Computed properties of Cd4Hg2S4TeSe (P1)

This crystal was derived from Cd2HgS2Te (Cm; itself made from CdS by substitution) by replacing 50% of the Te by Se in an ordered pattern.

Structure relaxed by HSE06 in our DFT code. Relaxed separately: r2SCAN (our DFT code) and the machine-learned potential PET-MAD-S 1.6.

Computing times, on virtual CPUs of a shared AMD EPYC server
Method | k-points | One run
HSE06 (our DFT code) | 3×3×3 | 2.9 min on 2 CPUs
r2SCAN (our DFT code) | 4×4×4 | 4.9 min on 1 CPU
TPSS (VASP) | 4×4×4 | not given
M08-HX (VASP) | 2×2×2 | not given
PET-MAD-S 1.6 | n/a | under 1 s on 1 CPU
One run is the wall time to compute the 12-atom cell from scratch, at fixed geometry with those k-points, plus any analysis of its bands, orbitals and charges, which differs between methods. Semilocal runs correct the energies, forces and stresses of HSE06 (our DFT code) for a coarse k-mesh, and a single run's time leaves them out.

Spin-orbit coupling is left out of the properties listed below, though the crystal holds Hg and Te. The formation energy's elemental references include the S8 molecule.

The crystal is triclinic, P1 (No. 1), with a = 7.399 Å, b = 7.400 Å, c = 7.412 Å, α = 60.1°, β = 80.5°, γ = 70.7°. Its sites are S (0.876, 0.372, 0.009), (0.375, 0.875, 0.001), (0.373, 0.207, 0.334), (0.875, 0.710, 0.328); Cd (0.976, 0.662, 0.668), (0.499, 0.143, 0.667), (0.004, 0.342, 0.325), (0.509, 0.857, 0.305); Se (0.877, 0.043, 0.666); Te (0.376, 0.544, 0.664); Hg (0.004, 0.000, 0.009), (0.505, 0.495, 0.022).

Band gap (eV): HSE06 gives 1.07, r2SCAN gives 0.59
Formation energy (eV/atom): HSE06 gives −0.568, r2SCAN gives −0.569, PET-MAD-S 1.6 gives −0.573
Volume per atom (Å³): HSE06 gives 27.66, r2SCAN gives 27.62, PET-MAD-S 1.6 gives 27.64
Bulk modulus (GPa): PET-MAD-S 1.6 gives 51

In HSE06 the gap is direct in this ordered cell. M08-HX typically makes a semiconductor's gap 2.1 eV too wide. The hybrid M08-HX in the program VASP disagrees on the band gap, giving 3.37 eV. Local-orbital LDA in the program CP2K disagrees on the band gap, giving 0.05 eV.

At 0 K, HSE06 finds no imaginary vibration at the zone centre.